Relaxed structures: La3Sn7

The amount of In in La3Sn7 was varied, by putting it in place of one Sn atom (site 2 of 4) in cells of 20 and 10 atoms. In each cell the atoms and the lattice relaxed.

La3Sn7 (Cmmm), relaxed in PBE (VASP):
{"group": "Cmmm", "cell": {"a": 4.634, "b": 26.331, "c": 4.73}, "sites": [["La", "2a", 0, 0, 0], ["La", "4i", 0, 0.1847, 0], ["Sn", "2c", 0, 0.5, 0.5], ["Sn", "4i", 0, 0.4057, 0], ["Sn", "4j", 0, 0.0953, 0.5], ["Sn", "4j", 0, 0.2888, 0.5]]}

In substituting for Sn (site 2 of 4) in La3Sn7 (Cmmm), 7.14% In, relaxed in PBE (VASP):
20
Lattice="-4.66 0.0075 4.7206 4.66 -0.0075 4.7206 2.3087 13.0857 0" pbc="T T T"
Sn 2.329 0.014 2.385
Sn -0.002 2.496 2.358
Sn 2.318 5.488 2.379
Sn -0.009 7.575 2.355
Sn 2.312 10.594 2.363
Sn -2.34 2.462 4.721
In 2.324 2.488 4.721
La -0.044 4.855 4.721
La 4.685 4.854 4.721
La 2.309 8.247 4.721
La -2.332 8.261 4.721
Sn -0.012 10.629 4.721
Sn 4.644 10.595 4.721
La -2.333 13.069 4.721
La 2.288 13.064 4.721
Sn 2.329 0.014 7.057
Sn -0.002 2.496 7.083
Sn 2.318 5.488 7.063
Sn -0.009 7.575 7.086
Sn 2.312 10.594 7.078

In substituting for Sn (site 2 of 4) in La3Sn7 (Cmmm), 14.3% In, relaxed in PBE (VASP):
10
Lattice="4.6471 0 0 0 0 4.7167 2.3235 -13.1479 0" pbc="T T T"
In 4.647 -10.652 0
La 2.324 -8.259 0
La 4.647 -4.86 0
Sn 2.324 -2.496 0
La 4.647 -0.057 0
Sn 4.647 -13.067 2.358
Sn 2.324 -10.644 2.358
Sn 4.647 -7.638 2.358
Sn 2.324 -5.555 2.358
Sn 4.647 -2.512 2.358
